Relaxed structures: Pb2ZrSnO6

Biaxial strain was applied to Pb2ZrSnO6 in the (001) plane. Positive strain is tensile. Indices refer to the conventional cell of the ordered crystal (Pmm2). On the tetragonal axes of the simpler crystal in which Zr and Sn aren't told apart, (001) is of the type {001}. The atoms and the rest of the lattice relaxed, so that the only stress is the imposed one.

Pb2ZrSnO6 (Pmm2), unstable to distortion according to a learned potential, relaxed in PBE (GPAW):
{"group": "Pmm2", "cell": {"a": 4.149, "b": 8.247, "c": 4.24}, "sites": [["O", "1a", 0, 0, 0.4871], ["O", "1b", 0, 0.5, 0.4878], ["O", "1c", 0.5, 0, 0.0306], ["O", "1d", 0.5, 0.5, 0.0252], ["O", "2h", 0.5, 0.2471, 0.4963], ["Pb", "2g", 0, 0.2465, 0.1237], ["Sn", "1c", 0.5, 0, 0.5507], ["Zr", "1d", 0.5, 0.5, 0.5592]]}

Pb2ZrSnO6 (Pmm2), -1% biaxial strain in the (001) plane, relaxed in PBE (GPAW):
{"group": "Pmm2", "cell": {"a": 4.107, "b": 8.165, "c": 4.293}, "sites": [["O", "1a", 0, 0, 0.4854], ["O", "1b", 0, 0.5, 0.4847], ["O", "1c", 0.5, 0, 0.0301], ["O", "1d", 0.5, 0.5, 0.024], ["O", "2h", 0.5, 0.247, 0.4941], ["Pb", "2g", 0, 0.2465, 0.1231], ["Sn", "1c", 0.5, 0, 0.5567], ["Zr", "1d", 0.5, 0.5, 0.5652]]}

Pb2ZrSnO6 (Pmm2), -0.5% biaxial strain in the (001) plane, relaxed in PBE (GPAW):
{"group": "Pmm2", "cell": {"a": 4.128, "b": 8.206, "c": 4.264}, "sites": [["O", "1a", 0, 0, 0.4865], ["O", "1b", 0, 0.5, 0.4863], ["O", "1c", 0.5, 0, 0.0305], ["O", "1d", 0.5, 0.5, 0.0248], ["O", "2h", 0.5, 0.2471, 0.4954], ["Pb", "2g", 0, 0.2465, 0.1231], ["Sn", "1c", 0.5, 0, 0.5533], ["Zr", "1d", 0.5, 0.5, 0.562]]}

Pb2ZrSnO6 (Pmm2), +0.5% biaxial strain in the (001) plane, relaxed in PBE (GPAW):
{"group": "Pmm2", "cell": {"a": 4.169, "b": 8.289, "c": 4.219}, "sites": [["O", "1a", 0, 0, 0.4875], ["O", "1b", 0, 0.5, 0.4891], ["O", "1c", 0.5, 0, 0.0306], ["O", "1d", 0.5, 0.5, 0.0254], ["O", "2h", 0.5, 0.2471, 0.4968], ["Pb", "2g", 0, 0.2465, 0.1246], ["Sn", "1c", 0.5, 0, 0.5484], ["Zr", "1d", 0.5, 0.5, 0.5566]]}

Pb2ZrSnO6 (Pmm2), +1% biaxial strain in the (001) plane, relaxed in PBE (GPAW):
{"group": "Pmm2", "cell": {"a": 4.19, "b": 8.33, "c": 4.201}, "sites": [["O", "1a", 0, 0, 0.4876], ["O", "1b", 0, 0.5, 0.4901], ["O", "1c", 0.5, 0, 0.0304], ["O", "1d", 0.5, 0.5, 0.0253], ["O", "2h", 0.5, 0.247, 0.497], ["Pb", "2g", 0, 0.2465, 0.126], ["Sn", "1c", 0.5, 0, 0.5465], ["Zr", "1d", 0.5, 0.5, 0.5544]]}

Pb2ZrSnO6 (Pmm2), +1% biaxial strain in the (001) plane, other dimensions held, relaxed in PBE (GPAW):
{"group": "Pmm2", "cell": {"a": 4.19, "b": 8.33, "c": 4.24}, "sites": [["O", "1a", 0, 0, 0.4862], ["O", "1b", 0, 0.5, 0.4887], ["O", "1c", 0.5, 0, 0.0295], ["O", "1d", 0.5, 0.5, 0.0228], ["O", "2h", 0.5, 0.247, 0.4954], ["Pb", "2g", 0, 0.2464, 0.1285], ["Sn", "1c", 0.5, 0, 0.5485], ["Zr", "1d", 0.5, 0.5, 0.5568]]}
